Relaxed structures: Mo3Cr2

In Mo3Cr2, every Cr atom was replaced by V, Mn or Fe. Each began in the structure of Mo3Cr2, and the atoms and the lattice relaxed within its symmetry.

Mo3Cr2 (P4/mmm), relaxed in PBEsol (Quantum ESPRESSO):
{"group": "P4/mmm", "cell": {"a": 3.013, "c": 15.066}, "sites": [["Cr", "2h", 0.5, 0.5, 0.0981], ["Cr", "2h", 0.5, 0.5, 0.2948], ["Mo", "1a", 0, 0, 0], ["Mo", "1d", 0.5, 0.5, 0.5], ["Mo", "2g", 0, 0, 0.1964], ["Mo", "2g", 0, 0, 0.3931]]}

Mo3V2 (P4/mmm), relaxed in r2SCAN (VASP):
{"group": "P4/mmm", "cell": {"a": 3.083, "c": 15.401}, "sites": [["Mo", "1a", 0, 0, 0], ["Mo", "1d", 0.5, 0.5, 0.5], ["Mo", "2g", 0, 0, 0.1985], ["Mo", "2g", 0, 0, 0.3968], ["V", "2h", 0.5, 0.5, 0.099], ["V", "2h", 0.5, 0.5, 0.297]]}

Mo3Mn2 (P4/mmm), spin-polarized, unstable to distortion according to a learned potential, relaxed in r2SCAN (VASP) (doubtful):
{"group": "P4/mmm", "cell": {"a": 3.101, "c": 15.209}, "sites": [["Mn", "2h", 0.5, 0.5, 0.0988], ["Mn", "2h", 0.5, 0.5, 0.2959], ["Mo", "1a", 0, 0, 0], ["Mo", "1d", 0.5, 0.5, 0.5], ["Mo", "2g", 0, 0, 0.1975], ["Mo", "2g", 0, 0, 0.3977]]}

Mo3Fe2 (P4/mmm), spin-polarized, relaxed in r2SCAN (VASP):
{"group": "P4/mmm", "cell": {"a": 3.076, "c": 14.998}, "sites": [["Fe", "2h", 0.5, 0.5, 0.0983], ["Fe", "2h", 0.5, 0.5, 0.2961], ["Mo", "1a", 0, 0, 0], ["Mo", "1d", 0.5, 0.5, 0.5], ["Mo", "2g", 0, 0, 0.1971], ["Mo", "2g", 0, 0, 0.3948]]}

Mo3V2 (P4/mmm), held on the lattice of Mo3Cr2, relaxed in PBEsol (Quantum ESPRESSO):
{"group": "P4/mmm", "cell": {"a": 3.013, "c": 15.066}, "sites": [["Mo", "1a", 0, 0, 0], ["Mo", "1d", 0.5, 0.5, 0.5], ["Mo", "2g", 0, 0, 0.1983], ["Mo", "2g", 0, 0, 0.3961], ["V", "2h", 0.5, 0.5, 0.0988], ["V", "2h", 0.5, 0.5, 0.2967]]}

Mo3V2 (P4/mmm), held on the lattice of Mo3Cr2, relaxed in r2SCAN (VASP):
{"group": "P4/mmm", "cell": {"a": 3.036, "c": 15.168}, "sites": [["Mo", "1a", 0, 0, 0], ["Mo", "1d", 0.5, 0.5, 0.5], ["Mo", "2g", 0, 0, 0.1983], ["Mo", "2g", 0, 0, 0.3963], ["V", "2h", 0.5, 0.5, 0.0989], ["V", "2h", 0.5, 0.5, 0.2967]]}
